Relaxed structures: InAlN2

In InAlN2, every In atom was replaced by Ti or Y. Each began in the structure of InAlN2, and the atoms and the lattice relaxed within its symmetry.

YAlN2 (P3m1), held on the lattice of InAlN2, relaxed in PBEsol (VASP):
{"group": "P3m1", "cell": {"a": 3.315, "c": 10.852}, "sites": [["Al", "1a", 0, 0, 0.2727], ["Al", "1c", "2/3", "1/3", 0.4821], ["N", "1a", 0, 0, 0.4428], ["N", "1a", 0, 0, 0.9352], ["N", "1c", "2/3", "1/3", 0.2279], ["N", "1c", "2/3", "1/3", 0.6512], ["Y", "1a", 0, 0, 0.7292], ["Y", "1c", "2/3", "1/3", 0.0189]]}
